Relaxed structures: GeSi2N4

In GeSi2N4, one N atom in 16 (site 2 of 4) was replaced by C, O or S. All runs used one cell of 28 atoms, in which the atoms and the lattice relaxed.

C substituting for N (site 2 of 4) in GeSi2N4 (P21/m), 1 in 16, spin-polarized, relaxed in PBEsol (Quantum ESPRESSO):
28
Lattice="0 -5.971 0 7.7709 0 0.0446 -3.8466 2.9855 6.7509" pbc="T T T"
N 5.384 -2.239 0.145
N 5.356 -5.225 0.154
Ge 5.314 -3.73 1.196
Ge 5.314 -0.748 1.196
Si 2.247 -3.731 1.622
Si 2.247 -0.747 1.622
N 1.409 -2.239 2.054
N 1.421 0.746 2.051
N -0.986 -3.737 2.297
N 3.843 -3.705 2.299
N 3.843 -0.773 2.299
N -0.986 -0.741 2.297
Si -0.185 -2.239 2.77
Si -0.171 0.746 2.772
Si 4.078 -3.691 4.018
Si 4.078 -0.787 4.018
N 0.056 -2.239 4.487
N 4.886 -2.239 4.52
N 0.109 0.746 4.481
C 4.915 0.746 4.52
N 2.482 -3.719 4.727
N 2.482 -0.759 4.727
Si 1.648 -2.239 5.174
Si 1.692 0.746 5.164
Ge -1.414 -2.239 5.602
Ge -1.344 0.746 5.606
N -1.389 -0.753 6.658
N -1.389 2.245 6.658

O substituting for N (site 2 of 4) in GeSi2N4 (P21/m), 1 in 16, spin-polarized, relaxed in PBEsol (Quantum ESPRESSO):
28
Lattice="0 -5.918 0 7.8607 0 0.048 -3.8886 2.959 6.789" pbc="T T T"
N 5.413 -5.178 0.174
N 5.464 -2.219 0.159
Ge 5.385 -3.696 1.227
Ge 5.385 -0.742 1.227
Si 2.285 -3.7 1.626
Si 2.285 -0.738 1.626
N 1.429 -2.219 2.068
N 1.443 0.74 2.053
N -0.998 -3.708 2.329
N 3.886 -3.658 2.312
N 3.886 -0.78 2.312
N -0.998 -0.731 2.329
Si -0.172 -2.219 2.793
Si -0.143 0.74 2.791
Si 4.065 -3.653 4.02
Si 4.065 -0.786 4.02
O 4.649 0.74 4.395
N 0.065 -2.219 4.516
N 4.946 -2.219 4.547
N 0.196 0.74 4.484
N 2.523 -3.668 4.787
N 2.523 -0.771 4.787
Si 1.65 -2.219 5.23
Si 1.74 0.74 5.214
Ge -1.411 -2.219 5.63
Ge -1.276 0.74 5.634
N -1.338 -0.759 6.714
N -1.338 2.239 6.714

S substituting for N (site 2 of 4) in GeSi2N4 (P21/m), 1 in 16, relaxed in PBEsol (Quantum ESPRESSO):
28
Lattice="0 -6.0624 0 7.935 0 0.0354 -3.9366 3.0312 6.7376" pbc="T T T"
N 5.247 -2.273 0.037
N 5.423 -5.305 0.135
Ge 5.393 -3.794 1.168
Ge 5.393 -0.752 1.168
Si 2.296 -3.799 1.627
Si 2.296 -0.747 1.627
N 1.448 -2.273 2.023
N 1.441 0.758 2.008
N -0.991 -3.785 2.207
N -0.991 -0.762 2.207
N 3.911 -3.784 2.304
N 3.911 -0.763 2.304
Si -0.182 -2.273 2.696
Si -0.184 0.758 2.679
Si 4.055 -3.661 4.005
Si 4.055 -0.886 4.005
N 0.004 -2.273 4.427
N 0.173 0.758 4.377
N 4.931 -2.273 4.524
N 2.463 -3.727 4.676
N 2.463 -0.82 4.676
Si 1.777 0.758 5.027
S 4.948 0.758 4.961
Si 1.587 -2.273 5.136
Ge -1.458 -2.273 5.565
Ge -0.8 0.758 5.911
N -1.315 -0.818 6.671
N -1.315 2.333 6.671
